Relaxed structures: BN

In BN, a fraction x of the B atoms was replaced by Al. Every composition used one cell of 8 atoms with 4 of these sites, and the atoms and the lattice relaxed.

AlB3N4 (Cm), relaxed in PBE+D3(BJ) (CP2K):
{"group": "Cm", "cell": {"a": 9.971, "b": 2.681, "c": 4.708, "beta": 117.13}, "sites": [["Al", "2a", 0.0009, 0, 0.6714], ["B", "2a", 0.004, 0.5, 0.1643], ["B", "2a", 0.2415, 0, 0.5662], ["B", "2a", 0.2511, 0.5, 0.0905], ["N", "2a", 0.0643, 0, 0.3719], ["N", "2a", 0.0772, 0.5, 0.94], ["N", "2a", 0.2974, 0.5, 0.4661], ["N", "2a", 0.3135, 0, 0.9796]]}

AlBN2 (Cm), relaxed in PBE+D3(BJ) (CP2K):
{"group": "Cm", "cell": {"a": 10.424, "b": 2.819, "c": 4.965, "beta": 117.68}, "sites": [["Al", "2a", 0.0071, 0, 0.676], ["Al", "2a", 0.2463, 0, 0.5734], ["B", "2a", 0.2532, 0.5, 0.1014], ["B", "2a", 0.4957, 0, 0.1602], ["N", "2a", 0.0478, 0, 0.3516], ["N", "2a", 0.0753, 0.5, 0.9407], ["N", "2a", 0.3109, 0.5, 0.4472], ["N", "2a", 0.3137, 0, 0.9995]]}

Al3BN4 (Cm), unstable to distortion according to a learned potential, relaxed in PBE+D3(BJ) (CP2K):
{"group": "Cm", "cell": {"a": 10.84, "b": 2.984, "c": 5.168, "beta": 117.64}, "sites": [["Al", "2a", 0.0051, 0, 0.6745], ["Al", "2a", 0.2495, 0, 0.574], ["Al", "2a", 0.4889, 0, 0.1533], ["B", "2a", 0.2549, 0.5, 0.1021], ["N", "2a", 0.1885, 0.5, 0.3244], ["N", "2a", 0.2023, 0, 0.892], ["N", "2a", 0.4216, 0.5, 0.2625], ["N", "2a", 0.4392, 0, 0.7672]]}
